Relaxed structures: PtPd2Ni3Si3

Films of PtPd2Ni3Si3 with (010) faces were cut to different thicknesses. Each has the bulk's composition, and bare surfaces. Indices refer to the conventional cell of the ordered crystal (Amm2). On the hexagonal axes of the simpler crystal in which Pd and Pt aren't told apart, (010) is of the type {10-10}. The in-plane lattice was held at the bulk's, and all atoms relaxed.

The (010) surface of PtPd2Ni3Si3 (Amm2), 5.2 Å film, relaxed in PBEsol:
9
Lattice="6.0922 0 0 0 3.4815 0 0 0 17.2087" pbc="T T F"
Pd 1.647 1.741 6.663
Si 0.019 0 6.9
Ni 3.88 0 7.314
Ni 1.627 0 8.604
Si 3.103 1.741 8.604
Pt 5.499 1.741 8.604
Ni 3.88 0 9.894
Si 0.019 0 10.308
Pd 1.647 1.741 10.546

The (010) surface of PtPd2Ni3Si3 (Amm2), 10.5 Å film, relaxed in PBEsol:
18
Lattice="6.0922 0 0 0 3.4815 0 0 0 22.452" pbc="T T F"
Pd 1.615 1.741 6.657
Si 6.071 0 6.896
Ni 3.831 0 7.306
Si 3.068 1.741 8.563
Pt 5.483 1.741 8.586
Ni 1.551 0 8.654
Ni 3.859 0 9.943
Si 0.036 0 10.345
Pd 1.901 1.741 10.712
Pd 4.947 1.741 11.74
Si 3.082 0 12.107
Ni 0.812 0 12.509
Ni 4.597 0 13.798
Si 0.022 1.741 13.89
Pt 2.437 1.741 13.866
Ni 0.785 0 15.146
Si 3.025 0 15.556
Pd 4.661 1.741 15.795

The (010) surface of PtPd2Ni3Si3 (Amm2), 15.7 Å film, relaxed in PBEsol:
27
Lattice="6.0922 0 0 0 3.4815 0 0 0 27.6953" pbc="T T F"
Pd 1.594 1.741 6.659
Si 6.05 0 6.899
Ni 3.809 0 7.301
Si 3.049 1.741 8.563
Pt 5.462 1.741 8.585
Ni 1.532 0 8.652
Ni 3.84 0 9.943
Si 0.021 0 10.344
Pd 1.88 1.741 10.709
Pd 4.928 1.741 11.739
Si 3.082 0 12.113
Ni 0.806 0 12.513
Ni 4.592 0 13.848
Si 0.035 1.741 13.848
Pt 2.466 1.741 13.848
Ni 0.806 0 15.183
Si 3.082 0 15.582
Pd 4.928 1.741 15.957
Pd 1.88 1.741 16.986
Si 0.021 0 17.351
Ni 3.84 0 17.753
Ni 1.532 0 19.043
Si 3.049 1.741 19.132
Pt 5.462 1.741 19.11
Ni 3.809 0 20.395
Si 6.05 0 20.797
Pd 1.594 1.741 21.036

The (010) surface of PtPd2Ni3Si3 (Amm2), 21.0 Å film, relaxed in PBEsol:
36
Lattice="6.0922 0 0 0 3.4815 0 0 0 32.9386" pbc="T T F"
Pd 1.583 1.741 6.657
Si 6.038 0 6.896
Ni 3.797 0 7.298
Ni 1.521 0 8.648
Si 3.038 1.741 8.561
Pt 5.451 1.741 8.584
Ni 3.83 0 9.94
Si 0.011 0 10.343
Pd 1.871 1.741 10.706
Pd 4.917 1.741 11.737
Si 3.072 0 12.114
Ni 0.795 0 12.509
Ni 4.583 0 13.845
Si 0.026 1.741 13.848
Pt 2.455 1.741 13.849
Ni 0.799 0 15.182
Si 3.078 0 15.582
Pd 4.919 1.741 15.953
Pd 1.873 1.741 16.985
Si 0.032 0 17.357
Ni 3.845 0 17.757
Ni 1.537 0 19.093
Si 3.072 1.741 19.091
Pt 5.501 1.741 19.09
Ni 3.842 0 20.43
Si 0.025 0 20.824
Pd 1.871 1.741 21.202
Pd 4.917 1.741 22.232
Si 3.057 0 22.595
Ni 0.784 0 22.999
Ni 4.567 0 24.29
Pt 2.405 1.741 24.354
Si 6.084 1.741 24.377
Ni 0.751 0 25.64
Si 2.992 0 26.043
Pd 4.629 1.741 26.282
